Magnetic moments of Sr5Mn2CrO10 (I4/mmm)

The starting structure is that of Sr5Ni2BiO10 (I4/mmm), with Ni replaced by Mn, and Bi replaced by Cr.

VASP relaxed the atoms and the lattice in PBE+U, with PBE PAW potentials (O, Cr_pv, Mn_pv, Sr_sv), a 520 eV cutoff, Gaussian smearing of 0.05 eV, U = 3.7 eV on Cr d, U = 3.9 eV on Mn d and 4×4×4 k-points along the computed cell's own vectors. r2SCAN was run once at that geometry, with no U, from the same starting spins. Its potential for Cr has the 3p shell in the core. The spins are collinear and spin–orbit coupling is left out, so no moment has an orbital part. An atom's moment is the part within a sphere round it, so the atoms' moments needn't add up to the cell's. In a test, such moments on V to Ni lay typically 0.2 to 0.4 μB from measured ordered moments. In a test, a search of spin orders like the one below ended with antiparallel spins for three in four known antiferromagnets, and with parallel ones for seven in eight ferromagnets.

Computing times, on virtual CPUs of a shared Intel Xeon server
Method | k-points | Work | Runs | Total CPU time
PBE+U (VASP) | 4×4×4 | 1 cell of 18 atoms, relaxed | 8 | 3 h
r2SCAN (VASP) | 4×4×4 | 1 cell of 18 atoms, fixed geometry | 1 | 42 min
A total includes any relaxation, mostly from another method's geometry, and further runs for band edges, spin states, other properties or references, whose cells and meshes can differ.

A machine-learned potential finds that the relaxed structure, once disturbed, distorts and gains about 121 meV per atom or more. In a metal, r2SCAN tends to overstate moments. The PBE+U formation energy is against the pure elements, each relaxed by the same method but with no U on Cr or Mn. It includes the fitted corrections of Wang et al. (2021) that the Materials Project uses: −0.687 eV for each O, −1.999 eV for each Cr and −1.668 eV for each Mn. In a test on known compounds, such values lay typically 0.05 eV per atom from measured enthalpies, and over 0.18 in one case of ten. It doesn't show whether the crystal is stable against other compounds.

Property | Method and value
Net spin moment of the 18-atom cell | PBE+U gives 2.90 μB, r2SCAN gives 2.91 μB
Formation energy | PBE+U gives −2.583 eV/atom
Volume | PBE+U gives 13.90 Å³ per atom

In PBE+U the state given has antiparallel spins that don't cancel, and no gap or one of under 0.1 eV. Its spins started with sizes of 4 μB on Cr and 5 μB on Mn. The crystal was first relaxed from a start with parallel spins, and two other patterns of signs were then tried at that geometry. The lower lay 7 meV per atom of Cr or Mn below the first state, so it was relaxed in its turn and is the one given. The first had parallel spins, with a net moment of 10.00 μB for this cell. So small a difference leaves the true order open. The relaxation kept the symmetry of the atoms and their starting spins. Any distortions of under 0.02 Å were then averaged out.

The crystal is tetragonal, I4/mmm (No. 139), with a = 5.396 Å, c = 17.188 Å. These and the sites are of the conventional cell, and the computed one has 18 atoms.

Element | Site | Position | Spin moment in PBE+U (μB) | Spin moment in r2SCAN (μB)
O | 8f | 1/4, 1/4, 1/4 | −0.03 | 0.04
O | 4e | 0, 0, 0.1387 | −0.08 | −0.03
O | 4e | 0, 0, 0.3798 | −0.02 | −0.01
O | 4c | 0, 1/2, 0 | 0.11 | 0.09
Cr | 2b | 0, 0, 1/2 | −3.58 | −3.52
Mn | 4e | 0, 0, 0.2496 | 3.30 | 3.05
Sr | 2a | 0, 0, 0 | −0.01 | −0.01
Sr | 8g | 0, 1/2, 0.1441 | 0.00 | 0.00